Relaxed structures from a DFT study of interstitial Ni in HfO2 (P42/nmc)

They can include metastable forms and reference structures, such as a clean host or a free molecule. Learned potentials proposed many of the starting structures, and made any amorphous part.

A periodic cell (Hf20NiO40, charge +2, atomic moments summing to 2 μB), relaxed in r2SCAN:
61
Lattice="3.5764 7.1528 -5.2019 3.5764 7.1528 5.2019 7.1528 -3.5764 -5.2019" pbc="T T T"
O 9.861 2.741 -8.104
O 8.043 4.454 -7.603
Hf 9.883 4.482 -6.561
Hf 6.268 4.432 -6.524
O 6.22 6.187 -5.553
O 6.209 2.652 -5.509
O 9.847 2.719 -5.502
O 9.774 6.289 -5.492
O 13.539 9.846 -5.512
O 8.008 0.963 -5.059
O 4.449 4.375 -5.035
O 8.058 4.421 -5.047
O 11.595 8.123 -5.017
O 7.774 8.044 -4.714
O 4.725 8.054 -4.708
Hf 7.995 -0.736 -4.002
Hf 8.064 2.688 -3.971
Hf 4.426 6.093 -4.014
Hf 8.118 6.115 -3.979
Hf 8.104 10.002 -4.012
Hf 11.647 6.371 -3.89
Hf 11.638 9.833 -3.887
Hf 4.503 2.667 -3.847
Ni 6.257 8.044 -3.392
O 6.256 6.083 -3.015
O 6.272 9.999 -3.015
O 6.294 -0.969 -2.887
O 2.674 2.597 -2.903
O 6.307 2.714 -2.893
O 9.81 2.651 -2.89
O 9.823 6.326 -2.888
O 9.819 9.76 -2.913
O 8.05 0.882 -2.436
O 4.441 4.44 -2.423
O 8.069 4.484 -2.424
O 11.642 8.058 -2.407
O 8.091 11.646 -2.426
O 4.528 0.93 -2.2
O 4.656 8.027 -2.139
O 7.872 8.025 -2.145
Hf 6.345 0.901 -1.352
Hf 6.24 4.455 -1.382
Hf 9.809 8.042 -1.364
Hf 6.296 11.638 -1.375
Hf 2.688 0.897 -1.309
Hf 2.688 4.522 -1.328
Hf 9.774 4.464 -1.342
Hf 6.265 8.041 -0.849
O 2.669 2.76 -0.356
O 6.115 2.675 -0.32
O 9.892 6.233 -0.291
O 6.304 6.16 -0.214
O 6.184 9.925 -0.234
O 8.065 4.399 0.189
O 4.46 4.561 0.167
O 8.025 8.008 0.424
O 4.475 8.08 0.414
Hf 8.049 6.146 1.319
Hf 4.471 6.271 1.357
O 6.287 6.334 2.312
O 4.43 8.007 2.993

A periodic cell (Hf20NiO40, charge +4), relaxed in r2SCAN:
61
Lattice="3.5764 7.1528 -5.2019 3.5764 7.1528 5.2019 7.1528 -3.5764 -5.2019" pbc="T T T"
O 9.867 2.764 -8.085
O 8.034 4.45 -7.647
Hf 6.237 4.436 -6.565
Hf 9.852 4.465 -6.552
O 6.318 6.164 -5.58
O 6.186 2.679 -5.492
O 9.91 2.681 -5.494
O 9.763 6.318 -5.489
O 13.621 9.919 -5.494
O 7.956 0.991 -5.137
O 4.453 4.393 -5.054
O 8.139 4.37 -5.138
O 11.635 8.164 -5.072
O 4.902 8.035 -4.568
O 7.618 8.056 -4.567
Hf 7.978 -0.692 -4.064
Hf 8.119 6.053 -4.066
Hf 8.051 2.682 -3.991
Hf 4.411 6.068 -3.99
Hf 8.114 10.019 -3.988
Hf 4.532 2.681 -3.853
Hf 11.64 6.41 -3.882
Hf 11.627 9.833 -3.869
Ni 6.26 8.048 -3.289
O 6.285 6.218 -3.072
O 6.238 9.879 -3.078
O 6.327 -1.001 -2.881
O 2.698 2.634 -2.912
O 6.323 2.637 -2.863
O 9.78 2.724 -2.863
O 9.768 6.373 -2.883
O 9.81 9.752 -2.881
O 8.126 0.847 -2.52
O 4.508 4.474 -2.455
O 7.976 4.516 -2.52
O 8.02 11.618 -2.456
O 11.641 8.067 -2.444
O 4.528 0.889 -2.153
O 4.78 7.972 -2.103
O 7.739 8.13 -2.102
Hf 6.395 0.875 -1.427
Hf 2.712 4.499 -1.368
Hf 9.705 4.487 -1.427
Hf 9.822 8.05 -1.351
Hf 2.685 0.894 -1.316
Hf 6.238 4.387 -1.293
Hf 6.286 11.702 -1.292
Hf 6.26 8.046 -0.689
O 2.623 2.774 -0.382
O 6.057 2.597 -0.29
O 9.91 6.196 -0.286
O 6.337 6.129 -0.202
O 6.18 9.961 -0.206
O 8.04 4.351 0.129
O 4.489 4.542 0.148
O 8.076 7.993 0.44
O 4.444 8.096 0.441
Hf 8.034 6.103 1.319
Hf 4.415 6.254 1.344
O 6.247 6.313 2.293
O 4.418 8.066 3.049

A periodic cell (Hf20NiO40, charge +4, atomic moments summing to 1.9 μB), relaxed in r2SCAN:
61
Lattice="3.5764 7.1528 -5.2019 3.5764 7.1528 5.2019 7.1528 -3.5764 -5.2019" pbc="T T T"
O 9.961 2.778 -8.039
O 8.063 4.459 -7.585
Hf 6.245 4.365 -6.542
Hf 9.886 4.499 -6.51
O 9.918 2.687 -5.454
O 6.264 6.09 -5.471
O 6.194 2.644 -5.435
O 9.79 6.292 -5.434
O 13.567 9.911 -5.441
O 7.978 0.929 -5.072
O 8.123 4.36 -5.056
O 4.418 4.364 -5.025
O 11.658 8.139 -5.008
O 4.816 8.034 -4.708
O 7.74 8.032 -4.737
Hf 7.811 -0.795 -3.988
Hf 8.05 2.632 -3.963
Hf 4.496 6.069 -4.01
Hf 8.094 6.082 -4.031
Hf 4.548 2.618 -3.868
Hf 11.633 6.352 -3.877
Hf 11.746 9.839 -3.856
Hf 8.278 9.9 -3.93
Ni 6.266 8.19 -3.415
O 2.718 2.68 -2.936
O 6.285 6.432 -2.928
O 9.742 6.425 -2.853
O 6.183 -0.921 -2.832
O 6.329 2.583 -2.83
O 9.77 2.686 -2.819
O 9.951 9.791 -2.818
O 4.58 4.5 -2.453
O 7.96 4.548 -2.458
O 8.111 0.749 -2.428
O 11.691 8.068 -2.405
O 8.015 11.536 -2.417
O 4.481 0.859 -2.232
O 4.667 8.369 -2.178
O 7.797 8.445 -2.185
Hf 6.353 0.847 -1.392
Hf 9.713 4.487 -1.402
Hf 2.778 4.577 -1.387
Hf 2.657 0.742 -1.331
Hf 9.877 8.043 -1.341
Hf 6.255 4.363 -1.24
Hf 6.272 11.696 -1.249
Hf 6.235 8.014 -0.855
O 2.629 2.701 -0.666
O 6.142 2.59 -0.253
O 9.876 6.2 -0.268
O 6.157 9.901 -0.251
O 6.24 6.127 -0.167
O 4.458 4.447 0.165
O 8.026 4.386 0.185
O 4.469 8.043 0.407
O 8.001 7.967 0.376
Hf 4.389 6.189 1.315
Hf 7.954 6.146 1.359
O 2.675 2.824 1.589
O 6.186 6.25 2.371
O 4.398 8.117 2.984

A periodic cell (Hf20NiO40), relaxed in r2SCAN:
61
Lattice="3.5764 7.1528 -5.2019 3.5764 7.1528 5.2019 7.1528 -3.5764 -5.2019" pbc="T T T"
O 9.725 2.717 -8.019
O 8.007 4.514 -7.546
Hf 6.261 4.403 -6.493
Hf 9.795 4.434 -6.508
O 6.383 6.235 -5.686
O 6.234 2.634 -5.474
O 9.875 2.656 -5.451
O 9.807 6.204 -5.438
O 13.378 9.799 -5.434
O 4.471 4.452 -4.96
O 8.057 0.875 -4.904
O 8.063 4.375 -4.945
O 8.109 8.032 -4.859
O 11.571 8.013 -4.896
Ni 6.222 7.702 -4.216
Hf 8.042 -0.923 -3.889
Hf 8.047 2.628 -3.859
Hf 4.488 2.653 -3.932
Hf 8.13 6.117 -3.899
Hf 11.614 6.231 -3.879
Hf 8.016 9.831 -3.894
Hf 11.554 9.821 -3.927
Hf 4.303 6.142 -3.838
O 6.234 6.105 -3.001
O 2.686 2.629 -2.929
O 9.838 2.661 -2.855
O 6.248 2.827 -2.913
O 9.813 9.819 -2.871
O 6.241 10.06 -2.872
O 6.271 -0.922 -2.835
O 9.843 6.292 -2.831
O 4.562 0.955 -2.349
O 7.992 0.979 -2.286
O 4.378 4.489 -2.333
O 8.088 4.488 -2.315
O 4.457 8.018 -2.266
O 11.612 8.019 -2.302
O 8.007 8.077 -2.284
O 8.095 11.698 -2.338
Hf 2.716 0.887 -1.498
Hf 6.224 4.45 -1.358
Hf 9.831 4.438 -1.252
Hf 2.63 4.456 -1.258
Hf 6.238 8.045 -1.268
Hf 9.803 8.009 -1.311
Hf 6.28 11.616 -1.336
Hf 6.268 0.847 -1.228
O 6.241 6.236 -0.374
O 2.671 2.66 -0.332
O 6.285 2.677 -0.297
O 6.253 9.84 -0.298
O 9.826 6.247 -0.249
O 4.491 4.441 0.258
O 8.046 4.457 0.27
O 4.477 8.041 0.306
O 8.031 8.022 0.279
O 0.797 0.849 0.355
Hf 4.455 6.228 1.272
Hf 8.091 6.23 1.287
O 6.276 6.409 2.172
O 4.424 8.062 2.895

A periodic cell (Hf20NiO40, charge -2), relaxed in r2SCAN:
61
Lattice="3.5764 7.1528 -5.2019 3.5764 7.1528 5.2019 7.1528 -3.5764 -5.2019" pbc="T T T"
O 9.783 2.701 -8.099
O 8.081 4.595 -7.605
Hf 6.331 4.361 -6.551
Hf 9.785 4.288 -6.525
O 9.727 6.074 -5.568
O 6.381 6.167 -5.624
O 13.103 9.843 -5.551
O 6.044 2.639 -5.529
O 9.894 2.575 -5.468
O 8.023 4.187 -5.048
O 4.425 4.586 -5.011
O 7.944 0.826 -4.851
O 8.24 7.949 -4.875
O 11.302 7.997 -4.751
Hf 8.187 5.955 -4.079
Hf 11.602 9.886 -4.051
Hf 8.265 -1.112 -3.891
Hf 4.507 2.791 -3.945
Hf 8.05 9.793 -3.873
Hf 8.133 2.515 -3.763
Hf 4.559 6.332 -3.84
Hf 11.692 6.259 -3.794
Ni 6.655 7.767 -3.556
O 6.382 5.854 -3.054
O 6.252 2.783 -2.965
O 6.395 -0.71 -2.945
O 2.766 2.722 -2.874
O 10.003 2.722 -2.896
O 9.793 6.277 -2.896
O 9.92 9.84 -2.873
O 6.279 10.351 -2.874
O 8.135 4.344 -2.396
O 4.455 4.505 -2.382
O 8.219 11.729 -2.41
O 4.542 0.912 -2.255
O 11.657 7.931 -2.234
O 4.387 8.122 -2.219
O 8.009 8.316 -2.16
O 8.074 1.2 -2.128
Hf 6.311 4.435 -1.385
Hf 6.42 11.734 -1.368
Hf 2.774 0.841 -1.293
Hf 2.742 4.394 -1.32
Hf 9.855 4.508 -1.316
Hf 9.869 8.039 -1.319
Hf 6.314 0.794 -1.224
Hf 6.198 8.172 -1.138
O 6.023 6.267 -0.492
O 9.539 6.314 -0.364
O 2.62 2.649 -0.312
O 6.244 2.679 -0.334
O 6.109 10.017 -0.244
O 4.451 4.384 0.206
O 0.442 0.836 0.283
O 7.839 4.567 0.256
O 4.467 8.067 0.379
O 7.784 8.107 0.401
Hf 4.585 6.164 1.177
Hf 8.182 6.342 1.336
O 6.298 6.445 2.193
O 4.519 8.254 3.005

A periodic cell (Hf20NiO40, charge -1, atomic moments summing to 0.8 μB), relaxed in r2SCAN:
61
Lattice="3.5764 7.1528 -5.2019 3.5764 7.1528 5.2019 7.1528 -3.5764 -5.2019" pbc="T T T"
O 9.784 2.732 -8.117
O 8.058 4.594 -7.61
Hf 9.818 4.357 -6.563
Hf 6.324 4.351 -6.512
O 6.377 6.194 -5.648
O 6.114 2.61 -5.479
O 9.917 2.628 -5.514
O 9.726 6.12 -5.54
O 13.187 9.816 -5.529
O 8.026 4.226 -5.05
O 4.469 4.533 -5.032
O 8.039 0.841 -4.853
O 8.163 7.992 -4.866
O 11.307 8.028 -4.755
Hf 8.159 5.992 -4.08
Hf 11.616 9.902 -4.03
Hf 8.184 -1.055 -3.922
Hf 4.498 2.76 -3.916
Hf 4.489 6.272 -3.886
Hf 8.101 9.829 -3.87
Hf 8.102 2.554 -3.789
Hf 11.664 6.279 -3.788
Ni 6.626 7.777 -3.518
O 6.313 5.89 -3.072
O 6.381 -0.798 -2.896
O 2.745 2.653 -2.852
O 9.962 2.682 -2.909
O 6.25 2.773 -2.923
O 9.766 6.322 -2.877
O 9.934 9.833 -2.853
O 6.26 10.189 -2.843
O 8.12 4.383 -2.405
O 4.418 4.473 -2.383
O 8.208 11.692 -2.42
O 4.558 0.897 -2.277
O 4.462 8.065 -2.277
O 8.065 1.149 -2.157
O 11.668 7.926 -2.235
O 8.006 8.336 -2.155
Hf 2.757 0.846 -1.375
Hf 6.285 4.458 -1.401
Hf 6.409 11.701 -1.4
Hf 2.721 4.388 -1.263
Hf 9.837 4.506 -1.296
Hf 9.862 8.035 -1.338
Hf 6.309 0.839 -1.207
Hf 6.212 8.19 -1.093
O 6.047 6.265 -0.475
O 2.628 2.605 -0.286
O 6.223 2.714 -0.302
O 9.663 6.319 -0.299
O 6.126 10.03 -0.2
O 4.418 4.404 0.219
O 7.922 4.562 0.216
O 0.541 0.831 0.257
O 4.467 8.096 0.338
O 7.816 8.088 0.387
Hf 4.543 6.204 1.169
Hf 8.168 6.318 1.346
O 6.278 6.469 2.165
O 4.467 8.213 2.956

A periodic cell (Hf20NiO40, charge +1, atomic moments summing to 1 μB), relaxed in r2SCAN:
61
Lattice="3.5764 7.1528 -5.2019 3.5764 7.1528 5.2019 7.1528 -3.5764 -5.2019" pbc="T T T"
O 9.883 2.732 -8.09
O 8.08 4.466 -7.535
Hf 9.92 4.5 -6.562
Hf 6.292 4.476 -6.501
O 6.044 6.26 -5.589
O 6.21 2.66 -5.493
O 9.797 2.746 -5.511
O 9.777 6.273 -5.455
O 13.414 9.776 -5.514
O 8.042 0.962 -5.01
O 4.429 4.382 -5.009
O 11.551 8.079 -4.979
O 7.951 4.502 -4.942
O 7.81 8.035 -4.733
Hf 7.996 -0.795 -3.98
Hf 8.091 2.72 -3.956
Hf 4.433 6.148 -4.039
Hf 8.14 9.96 -3.963
Hf 4.527 2.68 -3.859
Hf 11.684 6.304 -3.94
Hf 11.688 9.823 -3.899
Hf 8.18 6.194 -3.826
Ni 6.203 8.061 -3.492
O 6.248 6.13 -3.001
O 6.3 9.977 -3.028
O 6.272 -0.903 -2.852
O 2.694 2.622 -2.929
O 9.837 2.638 -2.905
O 6.326 2.71 -2.889
O 9.867 9.795 -2.903
O 9.939 6.246 -2.845
O 8.056 0.871 -2.4
O 4.466 4.428 -2.388
O 11.692 8.071 -2.409
O 8.108 11.625 -2.4
O 8.1 4.503 -2.334
O 4.61 8.115 -2.271
O 4.532 0.943 -2.201
O 8.078 7.905 -2.128
Hf 2.707 0.903 -1.35
Hf 6.275 4.443 -1.381
Hf 6.304 11.61 -1.401
Hf 6.358 0.883 -1.329
Hf 2.712 4.51 -1.305
Hf 9.885 4.486 -1.257
Hf 9.934 8.074 -1.35
Hf 6.325 8.007 -1.024
O 2.553 2.7 -0.383
O 6.137 2.68 -0.314
O 6.249 6.155 -0.257
O 9.804 6.322 -0.257
O 6.164 9.883 -0.314
O 4.379 4.516 0.208
O 0.698 0.909 0.334
O 8.081 4.424 0.254
O 4.48 8.047 0.309
O 7.902 8.031 0.452
Hf 8.076 6.177 1.312
Hf 4.497 6.272 1.337
O 6.308 6.265 2.299
O 4.474 7.961 2.896

A periodic cell (Hf20NiO40, charge +3, atomic moments summing to 1 μB), relaxed in r2SCAN:
61
Lattice="3.5764 7.1528 -5.2019 3.5764 7.1528 5.2019 7.1528 -3.5764 -5.2019" pbc="T T T"
O 9.873 2.746 -8.102
O 8.047 4.444 -7.625
Hf 6.237 4.434 -6.562
Hf 9.874 4.468 -6.565
O 6.235 6.17 -5.569
O 6.204 2.664 -5.494
O 9.888 2.704 -5.498
O 9.779 6.296 -5.496
O 13.57 9.881 -5.51
O 8.003 0.971 -5.108
O 8.092 4.402 -5.098
O 11.617 8.146 -5.055
O 4.452 4.382 -5.049
O 4.773 8.054 -4.668
O 7.685 8.039 -4.629
Hf 7.97 -0.727 -4.05
Hf 8.053 2.683 -4.005
Hf 4.421 6.096 -4.029
Hf 8.137 6.092 -4.028
Hf 8.105 9.998 -4.013
Hf 11.659 6.394 -3.89
Hf 11.636 9.832 -3.871
Hf 4.523 2.685 -3.841
Ni 6.249 8.043 -3.298
O 6.274 6.221 -3.064
O 6.247 9.862 -3.065
O 6.302 -0.973 -2.89
O 6.327 2.646 -2.872
O 2.695 2.659 -2.895
O 9.778 2.717 -2.876
O 9.812 6.334 -2.892
O 9.814 9.777 -2.903
O 8.11 0.836 -2.49
O 7.999 4.532 -2.474
O 4.512 4.476 -2.446
O 11.641 8.075 -2.435
O 8.015 11.61 -2.448
O 4.517 0.898 -2.149
O 4.708 8.004 -2.099
O 7.852 8.079 -2.08
Hf 6.378 0.877 -1.407
Hf 2.715 4.508 -1.364
Hf 9.734 4.488 -1.398
Hf 9.818 8.056 -1.368
Hf 2.678 0.894 -1.286
Hf 6.248 4.41 -1.309
Hf 6.274 11.679 -1.315
Hf 6.279 8.046 -0.759
O 2.677 2.772 -0.369
O 6.084 2.627 -0.307
O 9.883 6.231 -0.296
O 6.331 6.143 -0.21
O 6.181 9.947 -0.217
O 8.051 4.369 0.156
O 4.481 4.552 0.155
O 8.022 8.006 0.484
O 4.486 8.088 0.45
Hf 8.025 6.118 1.322
Hf 4.43 6.264 1.354
O 6.253 6.272 2.31
O 4.43 8.036 3.02

A periodic cell (Hf20NiO40, charge +3, atomic moments summing to 2.8 μB), relaxed in r2SCAN:
61
Lattice="3.5764 7.1528 -5.2019 3.5764 7.1528 5.2019 7.1528 -3.5764 -5.2019" pbc="T T T"
O 9.844 2.735 -8.089
O 8.041 4.457 -7.611
Hf 9.86 4.464 -6.557
Hf 6.252 4.446 -6.538
O 6.209 2.664 -5.492
O 9.882 2.7 -5.489
O 6.244 6.184 -5.535
O 9.78 6.291 -5.484
O 13.558 9.878 -5.492
O 8.007 0.961 -5.069
O 8.084 4.407 -5.066
O 4.444 4.388 -5.023
O 11.623 8.126 -5.034
O 7.765 8.038 -4.718
O 4.753 8.054 -4.717
Hf 7.94 -0.73 -4.006
Hf 8.052 2.682 -3.977
Hf 4.389 6.089 -3.99
Hf 8.16 6.096 -4.001
Hf 8.137 10 -3.989
Hf 4.513 2.662 -3.855
Hf 11.664 6.37 -3.892
Hf 11.63 9.834 -3.887
Ni 6.261 8.047 -3.478
O 6.271 6.224 -2.984
O 6.252 9.868 -2.987
O 6.271 -0.949 -2.881
O 2.693 2.643 -2.888
O 6.312 2.675 -2.871
O 9.788 2.686 -2.869
O 9.829 6.315 -2.881
O 9.834 9.778 -2.891
O 8.081 0.847 -2.457
O 8.021 4.517 -2.453
O 4.486 4.48 -2.425
O 11.639 8.058 -2.411
O 8.04 11.61 -2.426
O 4.519 0.908 -2.213
O 4.634 8.017 -2.166
O 7.889 8.075 -2.167
Hf 6.352 0.882 -1.381
Hf 9.75 4.482 -1.378
Hf 9.821 8.053 -1.358
Hf 2.685 0.895 -1.325
Hf 6.243 4.426 -1.321
Hf 2.698 4.496 -1.337
Hf 6.282 11.669 -1.322
Hf 6.261 8.045 -0.872
O 6.111 2.639 -0.295
O 2.69 2.756 -0.336
O 9.894 6.226 -0.282
O 6.316 6.168 -0.225
O 6.197 9.923 -0.231
O 8.048 4.391 0.171
O 4.491 4.548 0.179
O 8.019 8.009 0.409
O 4.498 8.083 0.409
Hf 8.013 6.148 1.313
Hf 4.436 6.277 1.348
O 6.254 6.291 2.317
O 4.429 8.027 2.991

A periodic cell (Hf20NiO40, charge -1, atomic moments summing to 0.8 μB), relaxed in r2SCAN:
61
Lattice="3.5764 7.1528 -5.2019 3.5764 7.1528 5.2019 7.1528 -3.5764 -5.2019" pbc="T T T"
O 9.67 2.591 -8.014
O 8.057 4.476 -7.464
Hf 9.86 4.575 -6.534
Hf 6.334 4.302 -6.223
O 6.507 6.245 -5.705
O 9.895 2.835 -5.458
O 9.651 6.297 -5.506
O 13.478 9.757 -5.396
O 6.356 2.44 -5.335
O 8.078 8.135 -4.946
O 4.667 4.431 -4.81
O 8.002 4.396 -4.823
O 11.475 8.095 -4.741
O 8.37 0.889 -4.649
Hf 8.093 -1.025 -4.02
Hf 7.982 6.316 -4.023
Hf 4.472 2.584 -3.887
Hf 11.469 10.022 -3.894
Hf 4.311 6.166 -3.779
Hf 8.037 9.882 -3.822
Hf 8.029 2.65 -3.724
Hf 11.606 6.383 -3.701
O 6.236 5.986 -3.063
O 6.375 -0.947 -2.857
O 2.732 2.585 -2.865
O 9.709 6.255 -2.874
O 9.946 2.637 -2.795
O 6.195 2.765 -2.807
O 9.853 9.462 -2.772
O 6.151 9.852 -2.781
O 4.58 0.897 -2.359
O 4.473 7.897 -2.392
O 7.863 7.955 -2.39
O 8.081 4.301 -2.227
O 4.366 4.505 -2.225
O 8.026 1.117 -2.108
O 8.114 11.313 -2.133
O 11.608 7.727 -2.046
Hf 2.696 0.9 -1.382
Hf 6.215 4.535 -1.395
Hf 9.666 7.935 -1.37
Hf 6.189 8.195 -1.254
Hf 6.287 11.638 -1.307
Hf 6.244 0.99 -1.167
Hf 9.845 4.404 -1.249
Hf 2.631 4.528 -1.112
O 6 6.323 -0.472
O 2.679 2.625 -0.247
O 6.234 2.809 -0.221
O 10.024 6.259 -0.25
O 6.351 9.935 -0.198
O 0.993 0.738 0.23
O 8.308 4.561 0.244
O 7.993 7.971 0.181
O 4.441 8.324 0.174
O 4.26 4.535 0.419
Hf 4.369 6.535 1.136
Hf 8.11 6.262 1.375
Ni 5.953 4.838 1.81
O 6.245 6.728 2.077
O 4.409 8.151 2.844

A periodic cell (Hf20NiO40, charge -1, atomic moments summing to 0.8 μB), relaxed in r2SCAN:
61
Lattice="3.5764 7.1528 -5.2019 3.5764 7.1528 5.2019 7.1528 -3.5764 -5.2019" pbc="T T T"
O 9.626 2.704 -7.977
O 8.024 4.61 -7.527
Hf 6.28 4.389 -6.484
Hf 9.781 4.391 -6.455
O 6.484 6.257 -5.703
O 6.181 2.604 -5.527
O 9.885 2.639 -5.411
O 9.831 6.139 -5.417
O 13.285 9.772 -5.403
O 8.291 8.007 -4.979
O 8.038 4.35 -4.945
O 4.474 4.475 -4.945
O 8.082 0.872 -4.847
O 11.531 7.961 -4.846
Ni 6.097 7.613 -4.24
Hf 4.488 2.611 -3.991
Hf 11.494 9.82 -3.99
Hf 8.12 -1.022 -3.931
Hf 8.09 6.143 -3.937
Hf 7.921 9.694 -3.92
Hf 8.085 2.63 -3.793
Hf 4.222 6.116 -3.771
Hf 11.596 6.183 -3.833
O 6.226 2.933 -3.002
O 6.208 6.046 -3.009
O 2.715 2.645 -2.95
O 9.779 9.896 -2.908
O 6.236 10.2 -2.853
O 6.365 -0.843 -2.802
O 9.899 2.787 -2.842
O 9.807 6.271 -2.824
O 4.635 0.997 -2.406
O 4.328 4.534 -2.283
O 8.075 4.493 -2.303
O 4.401 7.985 -2.26
O 11.578 7.977 -2.263
O 8.026 8.082 -2.321
O 8.131 11.862 -2.281
O 8.042 1.171 -2.201
Hf 2.8 0.888 -1.525
Hf 6.209 4.432 -1.388
Hf 9.844 4.411 -1.264
Hf 6.219 8.018 -1.332
Hf 9.787 7.963 -1.3
Hf 6.325 11.631 -1.317
Hf 6.32 0.784 -1.212
Hf 2.591 4.453 -1.228
O 6.365 2.676 -0.361
O 6.104 6.225 -0.427
O 2.659 2.636 -0.342
O 6.297 9.823 -0.331
O 9.852 6.241 -0.223
O 8.018 7.968 0.228
O 0.63 0.766 0.348
O 4.47 4.369 0.304
O 8.027 4.504 0.287
O 4.482 8.032 0.324
Hf 4.52 6.176 1.242
Hf 8.189 6.237 1.331
O 6.327 6.503 2.12
O 4.478 8.159 2.96

A periodic cell (Hf20NiO40, charge -2), relaxed in r2SCAN:
61
Lattice="3.5764 7.1528 -5.2019 3.5764 7.1528 5.2019 7.1528 -3.5764 -5.2019" pbc="T T T"
O 9.936 2.563 -8.167
O 7.999 4.163 -7.288
Hf 9.753 4.464 -6.383
O 9.888 2.55 -5.544
O 9.896 6.284 -5.475
O 6.363 2.659 -5.374
O 6.633 5.972 -5.406
O 8.093 0.723 -4.981
O 4.383 4.347 -4.982
O 8.089 7.932 -4.964
O 11.547 8.146 -4.943
O 8.434 4.366 -4.629
Hf 4.46 6.232 -4.147
Hf 8.131 2.491 -3.992
Hf 11.672 6.298 -4.012
Hf 7.976 9.772 -4.028
Hf 7.831 -0.95 -3.801
Hf 4.656 2.711 -3.793
Hf 8.036 6.193 -3.791
Hf 11.622 9.889 -3.773
O 2.768 3.109 -3.232
O 6.162 9.463 -3.215
O 6.145 6.434 -2.999
O 9.856 2.796 -2.896
O 9.914 6.358 -2.852
O 6.02 -0.887 -2.811
O 6.463 2.684 -2.799
O 9.729 9.749 -2.844
O 8.063 0.781 -2.39
O 4.408 1.008 -2.4
O 4.664 4.422 -2.37
O 7.799 11.251 -2.388
O 8.038 7.957 -2.339
O 4.274 8.144 -2.345
O 11.622 8.162 -2.313
O 8.089 4.783 -2.073
Hf 2.787 4.366 -1.502
Hf 6.158 8.121 -1.519
Hf 10.092 4.527 -1.419
Hf 9.829 8.007 -1.369
Hf 9.64 11.469 -1.383
Hf 6.209 0.88 -1.265
Hf 2.678 0.647 -1.189
Hf 6.343 4.438 -1.185
Hf 6.131 11.793 -1.136
O 2.974 2.61 -0.579
O 5.935 9.86 -0.547
O 6.167 6.371 -0.363
O 6.158 2.632 -0.272
O 9.44 2.936 -0.184
O 9.724 6.227 -0.193
O 0.97 0.98 0.228
O 4.53 4.439 0.21
O 4.356 8.061 0.228
O 7.982 8.195 0.201
O 7.594 4.557 0.594
Hf 4.463 6.254 0.987
Hf 7.937 6.436 1.201
O 6.202 6.248 2.306
O 4.711 8.512 2.8
Ni 4.419 6.048 3.368

A periodic cell (Hf20NiO40, charge -2), relaxed in r2SCAN:
61
Lattice="3.5764 7.1528 -5.2019 3.5764 7.1528 5.2019 7.1528 -3.5764 -5.2019" pbc="T T T"
O 9.711 2.494 -8.09
O 8.174 4.344 -7.342
Hf 9.933 4.676 -6.496
Hf 6.364 4.355 -6.265
O 6.548 6.286 -5.716
O 9.937 2.896 -5.504
O 13.668 9.792 -5.488
O 6.404 2.488 -5.377
O 9.724 6.379 -5.439
O 8.079 8.195 -4.936
O 4.732 4.444 -4.8
O 8.026 4.465 -4.761
O 11.586 8.158 -4.782
O 8.406 0.958 -4.677
Hf 8.129 -0.943 -4.014
Hf 7.963 6.394 -4.004
Hf 4.468 2.635 -3.877
Hf 4.335 6.197 -3.824
Hf 8.113 9.977 -3.84
Hf 11.41 10.099 -3.826
Hf 8.024 2.707 -3.736
Hf 11.564 6.452 -3.706
O 6.236 5.97 -3.054
O 2.707 2.587 -2.914
O 6.381 -0.924 -2.837
O 6.211 2.725 -2.813
O 9.928 2.67 -2.845
O 9.689 6.235 -2.849
O 9.811 9.325 -2.827
O 6.207 9.86 -2.807
O 4.497 7.91 -2.374
O 7.852 7.89 -2.358
O 4.573 0.909 -2.337
O 8.036 1.069 -2.161
O 4.382 4.426 -2.249
O 8.056 4.262 -2.131
O 11.602 7.744 -2.055
O 8.114 11.371 -2.133
Hf 2.682 0.965 -1.376
Hf 6.18 4.562 -1.359
Hf 9.656 7.952 -1.339
Hf 6.215 8.228 -1.254
Hf 6.281 11.674 -1.311
Hf 6.258 1.036 -1.197
Hf 9.85 4.457 -1.245
Hf 2.631 4.602 -1.16
O 6.054 6.36 -0.462
O 2.687 2.705 -0.29
O 6.277 2.818 -0.238
O 10.095 6.3 -0.249
O 6.417 9.966 -0.232
O 8.027 7.991 0.207
O 4.48 8.372 0.187
O 1.085 0.805 0.267
O 8.502 4.558 0.343
O 4.29 4.607 0.355
Hf 4.365 6.583 1.141
Hf 8.079 6.261 1.399
Ni 5.995 4.898 1.78
O 6.211 6.809 2.081
O 4.405 8.189 2.86
